Relaxed structures: Ir3Cu2

In Ir3Cu2, every Cu atom was replaced by Ni, Zn or Au. Each began in the structure of Ir3Cu2, and the atoms and the lattice relaxed within its symmetry.

Ir3Ni2 (R-3m), spin-polarized, relaxed in PBEsol (VASP):
{"group": "R-3m", "cell": {"a": 2.66, "c": 31.349}, "sites": [["Ir", "3a", 0, 0, 0], ["Ir", "6c", 0, 0, 0.2021], ["Ni", "6c", 0, 0, 0.3989]]}

Ir3Zn2 (R-3m), relaxed in r2SCAN (VASP):
{"group": "R-3m", "cell": {"a": 2.749, "c": 32.057}, "sites": [["Ir", "3a", 0, 0, 0], ["Ir", "6c", 0, 0, 0.2009], ["Zn", "6c", 0, 0, 0.3994]]}

Ir3Au2 (R-3m), relaxed in PBEsol (VASP):
{"group": "R-3m", "cell": {"a": 2.769, "c": 34.232}, "sites": [["Au", "6c", 0, 0, 0.4009], ["Ir", "3a", 0, 0, 0], ["Ir", "6c", 0, 0, 0.1973]]}

Ir3Zn2 (R-3m), held on the lattice of Ir3Cu2, relaxed in r2SCAN (VASP):
{"group": "R-3m", "cell": {"a": 2.69, "c": 32.113}, "sites": [["Ir", "3a", 0, 0, 0], ["Ir", "6c", 0, 0, 0.2012], ["Zn", "6c", 0, 0, 0.3994]]}

Ir3Zn2 (R-3m), held on the lattice of Ir3Cu2, relaxed in PBEsol (VASP):
{"group": "R-3m", "cell": {"a": 2.675, "c": 31.991}, "sites": [["Ir", "3a", 0, 0, 0], ["Ir", "6c", 0, 0, 0.2011], ["Zn", "6c", 0, 0, 0.3995]]}
